Sr2Bi2Se5 (P-3m1)

This crystal was modelled from Pb2Bi2Se5 (P-3m1) by replacing Pb by Sr.

Method
Quantum ESPRESSO relaxed the cell in rev-vdW-DF2, with GBRV 1.5 ultrasoft PBE pseudopotentials, cutoffs of 45 Ry for the orbitals and 360 Ry for the density, and Gaussian smearing of 0.02 eV. That geometry also served for the hybrid HSE06 (VASP) and r2SCAN+rVV10 (VASP).

Computing times, on virtual CPUs of a shared server
Method | k-points | One run
rev-vdW-DF2 (Quantum ESPRESSO) | 7×7×2 | 2.5 min on 8 CPUs
r2SCAN+rVV10 (VASP) | 7×7×2 | not given
HSE06 (VASP) | 4×4×1 | not given
One run is the wall time to compute the 9-atom cell from scratch, at fixed geometry with those k-points, plus any analysis of its bands, orbitals and charges, which differs between methods.

Spin-orbit coupling is left out of the properties listed below, though the crystal holds Bi.

Properties
Band gap (eV): rev-vdW-DF2 gives 0.60, HSE06 gives 1.20, r2SCAN+rVV10 gives 0.89
Formation energy (eV/atom): rev-vdW-DF2 gives −1.143
Volume per atom (Å³): rev-vdW-DF2 gives 29.71
Harmonic-mean electron mass (m_e): rev-vdW-DF2 gives 0.195, r2SCAN+rVV10 gives 0.237
Harmonic-mean hole mass (m_e): rev-vdW-DF2 gives 0.44, r2SCAN+rVV10 gives 0.45

In rev-vdW-DF2 the gap is direct; the valence edge is mainly Se p; the conduction edge is mainly Bi p.

Stability
At 0 K, local-orbital rev-vdW-DF2 in the program CP2K finds no imaginary vibration at the zone centre.

Structure
data_Sr2Bi2Se5
_symmetry_space_group_name_H-M 'P-3m1'
_symmetry_Int_Tables_number 164
_cell_length_a 4.286
_cell_length_b 4.286
_cell_length_c 16.807
_cell_angle_alpha 90
_cell_angle_beta 90
_cell_angle_gamma 120
loop_
_atom_site_label
_atom_site_fract_x
_atom_site_fract_y
_atom_site_fract_z
Se1 0.3333 0.6667 0.4227
Se2 0.6667 0.3333 0.2187
Se3 0 0 0
Sr1 0.3333 0.6667 0.1098
Bi1 0 0 0.3333

Sr has 6 Se at 3.08 to 3.09 Å; Bi has 6 Se at 2.89 to 3.14 Å.